EuAg2Cu9 (P63/mmc)

The starting structure is that of Mg2LaCu9 (P63/mmc), with La replaced by Eu, and Mg replaced by Ag.

Method
VASP relaxed the atoms and the lattice in PBE+U, with PBE PAW potentials (Cu, Ag, Eu), a 520 eV cutoff, Gaussian smearing of 0.1 eV, U = 6 eV on Eu f and 6×6×2 k-points along the computed cell's own vectors. The spins are collinear and spin–orbit coupling is left out, so no moment has an orbital part. An atom's moment is the part within a sphere round it, so the atoms' moments needn't add up to the cell's. In a test, a search of spin orders like the one below ended with antiparallel spins for three in four known antiferromagnets, and with parallel ones for seven in eight ferromagnets.

Computing times, on virtual CPUs of a shared Intel Xeon server
Method | k-points | Work | Runs | Total CPU time
PBE+U (VASP) | 6×6×2 | 1 cell of 24 atoms, relaxed | 3 | 24 h
A total includes any relaxation, mostly from another method's geometry, and further runs for band edges, spin states, other properties or references, whose cells and meshes can differ.

The PBE+U formation energy is against the pure elements, each relaxed by the same method, and has no fitted corrections. In a test on known compounds, such values lay typically 0.05 eV per atom from measured enthalpies, and over 0.18 in one case of ten. It doesn't show whether the crystal is stable against other compounds.

Results
Net spin moment of the 24-atom cell: PBE+U gives 14.09 μB
Formation energy: PBE+U gives −0.031 eV/atom
Volume: PBE+U gives 14.93 Å³ per atom

In PBE+U the state given has parallel spins, and no gap or one of under 0.1 eV. Its spins started with sizes of 7 μB on Eu. The crystal was first relaxed from a start with parallel spins, and one other pattern of signs was then tried at that geometry. The first state is the one given. The other had antiparallel spins that cancel, and lay within 1 meV per atom of Eu of it, above or below. So small a difference leaves the true order open. The relaxation kept the symmetry of the atoms and their starting spins. Any distortions of under 0.02 Å were then averaged out.

Structure
The crystal is hexagonal, P63/mmc (No. 194), with a = 5.075 Å, c = 16.065 Å. These and the sites are of the conventional cell, and the computed one has 24 atoms.

Element | Site | Position | Spin moment in PBE+U (μB)
Cu | 2a | 0, 0, 0 | 0.00
Cu | 2b | 0, 0, 1/4 | −0.01
Cu | 2c | 1/3, 2/3, 1/4 | −0.01
Cu | 12k | 0.1683, 0.3367, 0.1218 | 0.00
Ag | 4f | 2/3, 1/3, 0.0311 | 0.00
Eu | 2d | 2/3, 1/3, 1/4 | 6.70